Relaxed structures: SnMoS4

Sheets with different numbers of (100) layers were taken from layered SnMoS4, stacked as in the bulk. Indices refer to the conventional cell of the ordered crystal (Cm). Each sheet stands free in vacuum, and its atoms and in-plane lattice relaxed.

SnMoS4 (Cm), relaxed in PBE+D3(BJ) (GPAW):
{"group": "Cm", "cell": {"a": 11.38, "b": 3.354, "c": 6.242, "beta": 100.61}, "sites": [["Mo", "2a", 0.4942, 0, 0.4927], ["S", "2a", 0.1331, 0, 0.6802], ["S", "2a", 0.1399, 0.5, 0.2532], ["S", "2a", 0.3619, 0, 0.1504], ["S", "2a", 0.3634, 0.5, 0.5928], ["Sn", "2a", 0.0055, 0, 0.9967]]}
